Relaxed structures: Na2CO3

Biaxial strain was applied to Na2CO3 in the (001) plane. Positive strain is tensile. The atoms and the rest of the lattice relaxed, so that the only stress is the imposed one.

Na2CO3 (C2/m), relaxed in PBE (VASP):
{"group": "C2/m", "cell": {"a": 8.959, "b": 5.34, "c": 6.144, "beta": 102.16}, "sites": [["C", "4i", 0.1633, 0.5, 0.2487], ["Na", "2a", 0, 0, 0], ["Na", "2c", 0, 0, 0.5], ["Na", "4i", 0.1703, 0.5, 0.7472], ["O", "4i", 0.2116, 0, 0.827], ["O", "8j", 0.1004, 0.2893, 0.2871]]}

Na2CO3 (C2/m), relaxed in LDA (SIESTA):
{"group": "C2/m", "cell": {"a": 8.643, "b": 5.205, "c": 5.832, "beta": 104.26}, "sites": [["C", "4i", 0.1644, 0.5, 0.2498], ["Na", "2a", 0, 0, 0], ["Na", "2c", 0, 0, 0.5], ["Na", "4i", 0.1672, 0.5, 0.7351], ["O", "4i", 0.2117, 0, 0.8371], ["O", "8j", 0.1021, 0.2853, 0.2955]]}

Na2CO3 (C2/m), -2.4% biaxial strain in the (001) plane, relaxed in PBE (VASP):
{"group": "C2/m", "cell": {"a": 8.744, "b": 5.211, "c": 6.303, "beta": 101.98}, "sites": [["C", "4i", 0.1632, 0.5, 0.2479], ["Na", "2a", 0, 0, 0], ["Na", "2c", 0, 0, 0.5], ["Na", "4i", 0.1707, 0.5, 0.751], ["O", "4i", 0.2111, 0, 0.8315], ["O", "8j", 0.1, 0.2845, 0.2878]]}

Na2CO3 (C2/m), -2.4% biaxial strain in the (001) plane, relaxed in LDA (SIESTA):
{"group": "C2/m", "cell": {"a": 8.438, "b": 5.08, "c": 5.983, "beta": 104.41}, "sites": [["C", "4i", 0.1642, 0.5, 0.2494], ["Na", "2a", 0, 0, 0], ["Na", "2c", 0, 0, 0.5], ["Na", "4i", 0.1674, 0.5, 0.7375], ["O", "4i", 0.212, 0, 0.8412], ["O", "8j", 0.102, 0.2805, 0.2965]]}

Na2CO3 (C2/m), -1.2% biaxial strain in the (001) plane, relaxed in PBE (VASP):
{"group": "C2/m", "cell": {"a": 8.851, "b": 5.275, "c": 6.218, "beta": 102.05}, "sites": [["C", "4i", 0.1634, 0.5, 0.2484], ["Na", "2a", 0, 0, 0], ["Na", "2c", 0, 0, 0.5], ["Na", "4i", 0.1705, 0.5, 0.7485], ["O", "4i", 0.2111, 0, 0.829], ["O", "8j", 0.1003, 0.287, 0.2875]]}

Na2CO3 (C2/m), -1.2% biaxial strain in the (001) plane, relaxed in LDA (SIESTA):
{"group": "C2/m", "cell": {"a": 8.54, "b": 5.143, "c": 5.904, "beta": 104.32}, "sites": [["C", "4i", 0.1644, 0.5, 0.2496], ["Na", "2a", 0, 0, 0], ["Na", "2c", 0, 0, 0.5], ["Na", "4i", 0.1674, 0.5, 0.7363], ["O", "4i", 0.2117, 0, 0.839], ["O", "8j", 0.102, 0.2829, 0.296]]}

Na2CO3 (C2/m), +1.2% biaxial strain in the (001) plane, relaxed in PBE (VASP):
{"group": "C2/m", "cell": {"a": 9.066, "b": 5.404, "c": 6.078, "beta": 102.32}, "sites": [["C", "4i", 0.1629, 0.5, 0.2488], ["Na", "2a", 0, 0, 0], ["Na", "2c", 0, 0, 0.5], ["Na", "4i", 0.1701, 0.5, 0.7461], ["O", "4i", 0.2126, 0, 0.8256], ["O", "8j", 0.1004, 0.2916, 0.2867]]}

Na2CO3 (C2/m), +1.2% biaxial strain in the (001) plane, relaxed in LDA (SIESTA):
{"group": "C2/m", "cell": {"a": 8.746, "b": 5.268, "c": 5.769, "beta": 104.24}, "sites": [["C", "4i", 0.1642, 0.5, 0.2499], ["Na", "2a", 0, 0, 0], ["Na", "2c", 0, 0, 0.5], ["Na", "4i", 0.1671, 0.5, 0.7346], ["O", "4i", 0.212, 0, 0.8352], ["O", "8j", 0.102, 0.2876, 0.2949]]}

Na2CO3 (C2/m), +2.4% biaxial strain in the (001) plane, relaxed in PBE (VASP):
{"group": "C2/m", "cell": {"a": 9.174, "b": 5.468, "c": 6.019, "beta": 102.56}, "sites": [["C", "4i", 0.1625, 0.5, 0.2489], ["Na", "2a", 0, 0, 0], ["Na", "2c", 0, 0, 0.5], ["Na", "4i", 0.1694, 0.5, 0.745], ["O", "4i", 0.2139, 0, 0.8244], ["O", "8j", 0.1004, 0.2939, 0.2865]]}

Na2CO3 (C2/m), +2.4% biaxial strain in the (001) plane, relaxed in LDA (SIESTA):
{"group": "C2/m", "cell": {"a": 8.849, "b": 5.33, "c": 5.712, "beta": 104.25}, "sites": [["C", "4i", 0.164, 0.5, 0.2499], ["Na", "2a", 0, 0, 0], ["Na", "2c", 0, 0, 0.5], ["Na", "4i", 0.1666, 0.5, 0.7341], ["O", "4i", 0.2125, 0, 0.8336], ["O", "8j", 0.1019, 0.2898, 0.2942]]}

Na2CO3 (C2/m), +2.4% biaxial strain in the (001) plane, other dimensions held, relaxed in PBE (VASP):
{"group": "C2/m", "cell": {"a": 9.174, "b": 5.468, "c": 6.151, "beta": 102.43}, "sites": [["C", "4i", 0.1618, 0.5, 0.2483], ["Na", "2a", 0, 0, 0], ["Na", "2c", 0, 0, 0.5], ["Na", "4i", 0.17, 0.5, 0.7489], ["O", "4i", 0.214, 0, 0.8225], ["O", "8j", 0.0994, 0.2937, 0.2842]]}

Na2CO3 (C2/m), +2.4% biaxial strain in the (001) plane, other dimensions held, relaxed in LDA (SIESTA):
{"group": "C2/m", "cell": {"a": 8.85, "b": 5.33, "c": 5.838, "beta": 104.54}, "sites": [["C", "4i", 0.1633, 0.5, 0.2499], ["Na", "2a", 0, 0, 0], ["Na", "2c", 0, 0, 0.5], ["Na", "4i", 0.1673, 0.5, 0.7361], ["O", "4i", 0.2134, 0, 0.832], ["O", "8j", 0.1013, 0.2896, 0.2931]]}
